Ti4S5Se2Te (P3m1)

Ti4S5Se2Te was derived from Mo4S5Se2Te (P3m1; itself made from MoS2 by substitution) by replacing Mo by Ti.

The geometry is from r2SCAN+D3(BJ) (VASP, 500 eV cutoff) under symmetry constraints. Single-point runs followed with TASK (VASP). Values from rev-vdW-DF2 (VASP) follow a separate relaxation.

Computing times, on virtual CPUs of a shared Intel Xeon server
Method | k-points | One run
r2SCAN+D3(BJ) (VASP) | 12×12×2 | not given
r2SCAN+D3(BJ) (GPAW) | 12×12×2 | 7.2 min on 8 CPUs
rev-vdW-DF2 (VASP) | 12×12×2 | not given
TASK (VASP) | 12×12×2 | not given
HSE06+D3(BJ) (VASP) | 7×7×1 | not given
PBEsol+DMFT (w2dynamics) | 12×12×2 | not given
One run is the wall time to compute the 12-atom cell from scratch, at fixed geometry with those k-points, plus any analysis of its bands, orbitals and charges, which differs between methods. DMFT's k-points and times are for primitive cells, which can have fewer atoms, and one run covers its bands and all the iterations of its loop.

The formation energy's elemental references include the S8 molecule. TASK is a meta-GGA for band gaps, whose exchange depends strongly on the kinetic energy density, with LDA correlation. The density of states is a broadened average over interpolated bands, and can be 20% or more from the value at the Fermi level itself.

The crystal is trigonal (P3m1). Its primitive cell in extended XYZ format, in Å:
12
Lattice="3.4113 0 0 -1.7057 2.9543 0 0 0 24.9477" pbc="T T T"
S 0 0 7.63
S 1.706 0.985 4.605
S 1.706 0.985 1.653
S 1.706 0.985 17.172
S 1.706 0.985 14.219
Se 0 0 20.271
Se 0 0 23.503
Ti 0 0 3.125
Ti 1.706 0.985 8.965
Ti 0 0 15.706
Ti 1.706 0.985 21.888
Te 0 0 10.949

Method | Formation energy (eV/atom) | Volume per atom (Å³) | Density of states within 0.4 eV of E_F (states/eV per atom)
r2SCAN+D3(BJ) | −1.253 | 20.95 | 0.49
rev-vdW-DF2 | −1.153 | 20.66 | 0.62
TASK | n/a | n/a | 0.43

It has no band gap in r2SCAN+D3(BJ), and the states at the Fermi level are mainly Ti d. Dynamical mean-field theory (PBEsol+DMFT in w2dynamics; U = 3.7 eV and J = 0.57 eV on Ti d; a static U of 3 eV on S p and 3 eV on Se p and 2 eV on Te p) describes the paramagnet at 600 K. Such results depend on U and J, and some true Mott insulators stay metals. The paramagnet is a Fermi liquid. It has a mass enhancement of 1.1 and no large unscreened d moment.